Crystal record: ErCoCuB2 (I-4m2)

The starting structure is that of ErCo2B2 (I4/mmm), with half of the Co replaced by Cu in one ordered arrangement.

PBEsol: plane-wave DFT (VASP), gave the structure
MACE-MPA-0: machine-learned potential, relaxed for itself
PBE: all-electron DFT (FLEUR), at the PBEsol geometry

Computing times, on virtual CPUs of a shared server
Method | k-points | One run
PBEsol (VASP) | 10×10×10 | not given
PBE (FLEUR) | 10×10×10 | 32 min on 8 CPUs
MACE-MPA-0 | n/a | under 1 s on 1 CPU
One run is the wall time to compute the 5-atom cell from scratch, at fixed geometry with those k-points, plus any analysis of its bands, orbitals and charges, which differs between methods.

The density of states is a broadened average over interpolated bands, and can be 20% or more from the value at the Fermi level itself. PBEsol: Without U the 4f levels lie too near the Fermi level. PBE: The open 4f shell is treated as ordinary bands, which puts it at or too near the Fermi level, so gaps aren't realistic. The spins were started parallel, and another order may lie lower.

Property | PBEsol | MACE-MPA-0 | PBE
Formation energy (eV/atom) | −0.269 | −0.350 | n/a
Spin moment per atom (μB) | 0.55 | n/a | 0.50
Volume per atom (Å³) | 10.98 | 11.23 | n/a
Bulk modulus (GPa) | n/a | 155 | n/a
Density of states at E_F (states/eV per atom) | 2.16 | n/a | 3.24

It has no band gap in PBEsol, and the states at the Fermi level are mainly Er f.

At 0 K, MACE-MPA-0 finds no imaginary vibration in a supercell of 40 atoms.

data_ErCoCuB2
_symmetry_space_group_name_H-M 'I-4m2'
_symmetry_Int_Tables_number 119
_cell_length_a 3.536
_cell_length_b 3.536
_cell_length_c 8.779
_cell_angle_alpha 90
_cell_angle_beta 90
_cell_angle_gamma 90
loop_
_atom_site_label
_atom_site_fract_x
_atom_site_fract_y
_atom_site_fract_z
B1 0 0 0.3918
Co1 0.5 0 0.25
Cu1 0 0.5 0.25
Er1 0 0 0